Relaxed structures: Al3B5N8

Hydrostatic pressure was applied to Al3B5N8. The atoms and the lattice relaxed at each pressure.

Al3B5N8 (Pmm2), unstable to distortion according to a learned potential, relaxed in vdW-DF-cx (SIESTA):
{"group": "Pmm2", "cell": {"a": 2.717, "b": 5.943, "c": 9.746}, "sites": [["Al", "1a", 0, 0, 0.4751], ["Al", "1c", 0.5, 0, 0.7569], ["Al", "1d", 0.5, 0.5, 0.9307], ["B", "1a", 0, 0, 0.0098], ["B", "1b", 0, 0.5, 0.1987], ["B", "1b", 0, 0.5, 0.659], ["B", "1c", 0.5, 0, 0.2247], ["B", "1d", 0.5, 0.5, 0.4273], ["N", "1a", 0, 0, 0.1548], ["N", "1a", 0, 0, 0.6517], ["N", "1b", 0, 0.5, 0.3531], ["N", "1b", 0, 0.5, 0.8111], ["N", "1c", 0.5, 0, 0.3682], ["N", "1c", 0.5, 0, 0.9403], ["N", "1d", 0.5, 0.5, 0.124], ["N", "1d", 0.5, 0.5, 0.5813]]}

Al3B5N8 (Pmm2), at 1 GPa, relaxed in rev-vdW-DF2 (Quantum ESPRESSO):
{"group": "Pmm2", "cell": {"a": 2.703, "b": 6.14, "c": 9.7}, "sites": [["Al", "1a", 0, 0, 0.4753], ["Al", "1c", 0.5, 0, 0.7575], ["Al", "1d", 0.5, 0.5, 0.93], ["B", "1a", 0, 0, 0.0102], ["B", "1b", 0, 0.5, 0.1984], ["B", "1b", 0, 0.5, 0.6592], ["B", "1c", 0.5, 0, 0.2251], ["B", "1d", 0.5, 0.5, 0.4273], ["N", "1a", 0, 0, 0.1548], ["N", "1a", 0, 0, 0.6522], ["N", "1b", 0, 0.5, 0.3526], ["N", "1b", 0, 0.5, 0.8105], ["N", "1c", 0.5, 0, 0.3679], ["N", "1c", 0.5, 0, 0.9408], ["N", "1d", 0.5, 0.5, 0.1237], ["N", "1d", 0.5, 0.5, 0.5811]]}

Al3B5N8 (Pmm2), at 1 GPa, relaxed in vdW-DF-cx (SIESTA):
{"group": "Pmm2", "cell": {"a": 2.714, "b": 5.837, "c": 9.739}, "sites": [["Al", "1a", 0, 0, 0.4754], ["Al", "1c", 0.5, 0, 0.7571], ["Al", "1d", 0.5, 0.5, 0.9306], ["B", "1a", 0, 0, 0.0103], ["B", "1b", 0, 0.5, 0.1984], ["B", "1b", 0, 0.5, 0.6586], ["B", "1c", 0.5, 0, 0.2251], ["B", "1d", 0.5, 0.5, 0.4268], ["N", "1a", 0, 0, 0.1552], ["N", "1a", 0, 0, 0.652], ["N", "1b", 0, 0.5, 0.3527], ["N", "1b", 0, 0.5, 0.8108], ["N", "1c", 0.5, 0, 0.3685], ["N", "1c", 0.5, 0, 0.9407], ["N", "1d", 0.5, 0.5, 0.1238], ["N", "1d", 0.5, 0.5, 0.5808]]}

Al3B5N8 (Pmm2), at 2 GPa, relaxed in rev-vdW-DF2 (Quantum ESPRESSO):
{"group": "Pmm2", "cell": {"a": 2.7, "b": 6.016, "c": 9.693}, "sites": [["Al", "1a", 0, 0, 0.4758], ["Al", "1c", 0.5, 0, 0.7579], ["Al", "1d", 0.5, 0.5, 0.9298], ["B", "1a", 0, 0, 0.0108], ["B", "1b", 0, 0.5, 0.1979], ["B", "1b", 0, 0.5, 0.6586], ["B", "1c", 0.5, 0, 0.2256], ["B", "1d", 0.5, 0.5, 0.4267], ["N", "1a", 0, 0, 0.1553], ["N", "1a", 0, 0, 0.6525], ["N", "1b", 0, 0.5, 0.3521], ["N", "1b", 0, 0.5, 0.81], ["N", "1c", 0.5, 0, 0.3684], ["N", "1c", 0.5, 0, 0.9414], ["N", "1d", 0.5, 0.5, 0.1234], ["N", "1d", 0.5, 0.5, 0.5805]]}

Al3B5N8 (Pmm2), at 2 GPa, relaxed in vdW-DF-cx (SIESTA):
{"group": "Pmm2", "cell": {"a": 2.712, "b": 5.745, "c": 9.732}, "sites": [["Al", "1a", 0, 0, 0.4758], ["Al", "1c", 0.5, 0, 0.7575], ["Al", "1d", 0.5, 0.5, 0.9305], ["B", "1a", 0, 0, 0.0109], ["B", "1b", 0, 0.5, 0.1979], ["B", "1b", 0, 0.5, 0.658], ["B", "1c", 0.5, 0, 0.2256], ["B", "1d", 0.5, 0.5, 0.4261], ["N", "1a", 0, 0, 0.1557], ["N", "1a", 0, 0, 0.6523], ["N", "1b", 0, 0.5, 0.3522], ["N", "1b", 0, 0.5, 0.8103], ["N", "1c", 0.5, 0, 0.3689], ["N", "1c", 0.5, 0, 0.9412], ["N", "1d", 0.5, 0.5, 0.1235], ["N", "1d", 0.5, 0.5, 0.5802]]}

Al3B5N8 (Pmm2), at 3 GPa, relaxed in vdW-DF-cx (SIESTA):
{"group": "Pmm2", "cell": {"a": 2.709, "b": 5.671, "c": 9.725}, "sites": [["Al", "1a", 0, 0, 0.476], ["Al", "1c", 0.5, 0, 0.7576], ["Al", "1d", 0.5, 0.5, 0.9305], ["B", "1a", 0, 0, 0.0111], ["B", "1b", 0, 0.5, 0.1978], ["B", "1b", 0, 0.5, 0.6578], ["B", "1c", 0.5, 0, 0.2258], ["B", "1d", 0.5, 0.5, 0.4259], ["N", "1a", 0, 0, 0.1559], ["N", "1a", 0, 0, 0.6524], ["N", "1b", 0, 0.5, 0.352], ["N", "1b", 0, 0.5, 0.8102], ["N", "1c", 0.5, 0, 0.369], ["N", "1c", 0.5, 0, 0.9414], ["N", "1d", 0.5, 0.5, 0.1234], ["N", "1d", 0.5, 0.5, 0.5799]]}
